Relaxed structures: Ga2O3

A uniaxial stress strained Ga2O3 along [010]. Positive strain is tensile. The atoms and the rest of the lattice relaxed, so that the only stress is the imposed one.

Ga2O3 (C2/m), +3% uniaxial strain along [010], relaxed in PBE (VASP):
{"group": "P-1", "cell": {"a": 3.18, "b": 5.892, "c": 6.336, "alpha": 76.46, "beta": 75.47, "gamma": 90.0}, "sites": [["Ga", "2i", 0.0892, 0.7951, 0.8214], ["Ga", "2i", 0.3415, 0.6878, 0.3173], ["O", "2i", 0.1623, 0.1109, 0.6753], ["O", "2i", 0.1734, 0.5643, 0.6531], ["O", "2i", 0.4947, 0.2559, 0.0108]]}

Ga2O3 (C2/m), +3% uniaxial strain along [010], other dimensions held, relaxed in PBE (VASP):
{"group": "P-1", "cell": {"a": 3.18, "b": 5.884, "c": 6.434, "alpha": 103.26, "beta": 104.3, "gamma": 90.01}, "sites": [["Ga", "2i", 0.0877, 0.7937, 0.1757], ["Ga", "2i", 0.3416, 0.6873, 0.683], ["O", "2i", 0.1601, 0.11, 0.3204], ["O", "2i", 0.1743, 0.5666, 0.3488], ["O", "2i", 0.4954, 0.2575, 0.9907]]}
